Relaxed structures: ScBiSb2Se3Te3

Sheets with different numbers of (001) layers were taken from layered ScBiSb2Se3Te3, stacked as in the bulk. Indices refer to the conventional cell of the ordered crystal (Pm). Each sheet stands free in vacuum, and its atoms and in-plane lattice relaxed.

ScBiSb2Se3Te3 (Pm), relaxed in PBE+D3(BJ) (VASP):
{"group": "Pm", "cell": {"a": 7.17, "b": 4.099, "c": 10.085, "beta": 104.01}, "sites": [["Bi", "1a", 0.3987, 0, 0.1961], ["Sb", "1b", 0.1023, 0.5, 0.7865], ["Sb", "1b", 0.8994, 0.5, 0.1956], ["Sc", "1a", 0.5887, 0, 0.822], ["Se", "1a", 0.24, 0, 0.65], ["Se", "1b", 0.2757, 0.5, 0.3514], ["Se", "1b", 0.5088, 0.5, 0.9865], ["Te", "1a", 0.8052, 0, 0.3804], ["Te", "1a", 0.9871, 0, 0.9842], ["Te", "1b", 0.694, 0.5, 0.6472]]}

A sheet of ScBiSb2Se3Te3 (Pm), 1 layer, relaxed in PBE+D3(BJ) (VASP):
10
Lattice="4.0883 0 0 0 7.144 0 0 0 20.2491" pbc="T T F"
Te 0 4.824 6.494
Se 2.044 1.139 6.842
Sb 2.044 5.953 8.34
Bi 0 2.401 8.364
Se 2.044 3.681 10.383
Te 0 7.074 10.364
Sc 0 4.647 12.031
Sb 2.044 1.22 12.37
Se 0 2.527 13.689
Te 2.044 5.826 13.744

A sheet of ScBiSb2Se3Te3 (Pm), 2 layers, relaxed in PBE+D3(BJ) (VASP):
20
Lattice="4.0893 0 0 0 7.1535 0 0 0 30.8281" pbc="T T F"
Te 0 4.842 6.84
Se 2.045 1.136 7.177
Bi 0 2.399 8.691
Sb 2.045 5.964 8.686
Se 2.045 3.684 10.714
Te 0 7.099 10.716
Sc 0 4.653 12.346
Sb 2.045 1.241 12.716
Se 0 2.559 14.032
Te 2.045 5.821 14.064
Te 0 0.142 16.776
Se 2.045 3.575 17.057
Sb 2.045 1.259 18.614
Bi 0 4.844 18.582
Te 0 2.401 20.622
Se 2.045 6.14 20.609
Sc 0 7.116 22.262
Sb 2.045 3.686 22.622
Se 0 5.004 23.929
Te 2.045 1.138 23.979
